Relaxed structures: Ca2CuO2Cl2

In Ca2CuO2Cl2, every Cu atom was replaced by Fe, Co or Zn. Each began in the structure of Ca2CuO2Cl2, and the atoms and the lattice relaxed within its symmetry.

Ca2CuO2Cl2 (I4/mmm), relaxed in PBEsol (GPAW):
{"group": "I4/mmm", "cell": {"a": 3.842, "c": 14.86}, "sites": [["Ca", "4e", 0, 0, 0.3951], ["Cl", "4e", 0, 0, 0.1836], ["Cu", "2a", 0, 0, 0], ["O", "4c", 0, 0.5, 0]]}
